Crystal record: Hf2S2TeSe (Pmc21)

This crystal was modelled from SnSSe (Pmn21) by rearranging the S and Se atoms into a pattern of space group Pmc21, then replacing 50% of the Se by Te in an ordered pattern, then replacing Sn by Hf.

How was it computed?
r2SCAN+D3(BJ): meta-GGA DFT (VASP), gave the structure
HSE06+D3(BJ): hybrid DFT (VASP), at the r2SCAN+D3(BJ) geometry
rev-vdW-DF2: plane-wave DFT (VASP), relaxed for itself
HSEsol: hybrid DFT (VASP), at the r2SCAN+D3(BJ) geometry

Computing times, on virtual CPUs of a shared Intel Xeon server
Method | k-points | One run
r2SCAN+D3(BJ) (VASP) | 8×5×3 | not given
r2SCAN+D3(BJ) (GPAW) | 8×5×3 | 10 min on 8 CPUs
rev-vdW-DF2 (VASP) | 8×5×3 | not given
SCAN+rVV10 (VASP) | 8×5×3 | not given
r2SCAN+rVV10 (VASP) | 8×5×3 | not given
HSEsol (VASP) | 5×3×2 | not given
HSE06+D3(BJ) (VASP) | 5×3×2 | not given
One run is the wall time to compute the 12-atom cell from scratch, at fixed geometry with those k-points, plus any analysis of its bands, orbitals and charges, which differs between methods.

Spin-orbit coupling is left out of the properties listed below, though the crystal holds Te. The formation energy's elemental references include the S8 molecule. HSEsol is HSE06's screened hybrid on PBEsol in place of PBE.

Where are the atoms?
The crystal is orthorhombic (Pmc21). Its primitive cell in POSCAR format:
Hf2S2TeSe
1.0
3.7392 0 0
0 6.4427 0
0 0 12.8003
S Te Se Hf
4 2 2 4
Direct
0 0.1273 0.5965
0 0.717 0.8849
0 0.381 0.0965
0 0.7914 0.3849
0.5 0.8826 0.1353
0.5 0.6257 0.6353
0.5 0.2961 0.3653
0.5 0.2122 0.8653
0 0.052 0.9872
0.5 0.9635 0.4902
0 0.4563 0.4872
0.5 0.5448 0.9902

What does the calculation predict?
Property | r2SCAN+D3(BJ) | HSE06+D3(BJ) | rev-vdW-DF2 | HSEsol
Band gap (eV) | 0.06 | 0.34 | 0.00 | 0.26
Formation energy (eV/atom) | −1.565 | n/a | −1.386 | n/a
Volume per atom (Å³) | 25.70 | n/a | 25.34 | n/a